Relaxed structures: TaMoS3Se

In TaMoS3Se, one Mo atom in 4 (next to 3 S and 3 Se) was replaced by Cr or W. All runs used one cell of 24 atoms, in which the atoms and the lattice relaxed.

TaMoS3Se (P1), relaxed in rVV10:
24
Lattice="-0.0008 6.6625 -0.0002 1.1673 3.3313 -5.6587 -12.7837 1.6671 0.3041" pbc="T T T"
Mo -2.116 4.997 -5.361
Mo -2.117 8.328 -5.362
S -3.822 6.663 -4.748
S -3.823 9.994 -4.748
S -0.799 3.332 -4.119
Se -10.361 6.664 -4.122
S -0.8 6.663 -4.119
Se -10.361 9.995 -4.122
S -7.138 3.333 -3.47
S -7.139 6.664 -3.47
Ta -8.823 4.998 -2.819
Ta -8.824 8.329 -2.819
Ta -2.707 3.331 -2.514
Ta -2.708 6.663 -2.514
S -4.433 4.997 -1.88
S -4.433 8.328 -1.88
Se -10.936 4.998 -1.265
Se -10.936 8.329 -1.265
S -1.368 1.666 -1.25
S -1.369 4.997 -1.25
S -7.751 1.667 -0.592
S -7.752 4.998 -0.592
Mo -9.445 3.332 0.012
Mo -9.445 6.664 0.012

Cr substituting for Mo (next to 3 S and 3 Se) in TaMoS3Se (P1), 1 in 4, spin-polarized, relaxed in rVV10:
24
Lattice="0.0029 6.6563 0.0004 1.1586 3.3283 -5.6385 -12.7528 1.6577 0.286" pbc="T T T"
Mo -2.117 4.998 -5.34
Mo -2.117 8.327 -5.34
S -3.824 6.662 -4.73
S -3.82 9.992 -4.729
Se -10.309 9.972 -4.161
S -0.795 3.332 -4.102
Se -10.335 6.644 -4.127
S -0.795 6.663 -4.101
S -7.138 3.315 -3.532
S -7.112 6.643 -3.478
Ta -8.799 4.974 -2.819
Ta -8.797 8.313 -2.82
Ta -2.705 3.334 -2.502
Ta -2.705 6.662 -2.504
S -4.433 4.998 -1.872
S -4.43 8.328 -1.871
Se -10.888 5.017 -1.254
Se -10.885 8.273 -1.253
S -1.362 1.669 -1.246
S -1.365 4.998 -1.246
S -7.769 1.61 -0.599
S -7.766 5.021 -0.599
Mo -9.419 3.317 -0.007
Cr -9.414 6.642 0.003

W substituting for Mo (next to 3 S and 3 Se) in TaMoS3Se (P1), 1 in 4, relaxed in rVV10:
24
Lattice="0.0006 6.66 -0.0001 1.1648 3.3301 -5.6578 -12.784 1.6638 0.2978" pbc="T T T"
Mo -2.119 4.998 -5.359
Mo -2.118 8.328 -5.359
S -3.823 6.663 -4.745
S -3.823 9.993 -4.745
S -0.801 3.332 -4.117
Se -10.385 6.656 -4.13
S -0.801 6.663 -4.117
Se -10.352 9.987 -4.131
S -7.149 3.326 -3.481
S -7.121 6.656 -3.473
Ta -8.828 5.017 -2.835
Ta -8.828 8.296 -2.836
Ta -2.707 3.333 -2.512
Ta -2.707 6.662 -2.512
S -4.433 4.997 -1.877
S -4.432 8.328 -1.877
Se -10.933 4.989 -1.271
Se -10.933 8.324 -1.271
S -1.369 1.667 -1.249
S -1.368 4.997 -1.249
S -7.754 1.665 -0.6
S -7.754 4.988 -0.6
Mo -9.452 3.326 0.027
W -9.435 6.656 -0.003
